Relaxed structures: Pb3SnO4

Sheets with different numbers of (001) layers were taken from layered Pb3SnO4, stacked as in the bulk. Indices refer to the conventional cell of the ordered crystal (Pm). Each sheet stands free in vacuum, and its atoms and in-plane lattice relaxed.

A sheet of Pb3SnO4 (Pm), 1 layer, relaxed in rev-vdW-DF2 (VASP):
8
Lattice="4.679 0 0 0 5.5886 0 0 0 15.7837" pbc="T T F"
Pb 0 0.076 6.536
Pb 2.34 2.738 6.555
O 2.34 0.521 7.124
O 0 2.299 7.182
O 2.34 3.289 8.72
O 0 4.978 8.677
Sn 0 2.914 9.22
Pb 2.34 5.538 9.32

A sheet of Pb3SnO4 (Pm), 2 layers, relaxed in rev-vdW-DF2 (VASP):
16
Lattice="4.6808 0 0 0 5.5687 0 0 0 21.6739" pbc="T T F"
Pb 0 0.108 6.494
Pb 2.34 2.775 6.51
O 2.34 0.559 7.066
O 0 2.334 7.135
O 0 5.002 8.647
O 2.34 3.316 8.682
Sn 0 2.943 9.174
Pb 2.34 0.006 9.283
Pb 0 0.553 12.461
Pb 2.34 3.221 12.492
O 2.34 1.002 13.027
O 0 2.769 13.126
O 0 5.448 14.618
O 2.34 3.76 14.668
Pb 2.34 0.445 15.243
Sn 0 3.387 15.164
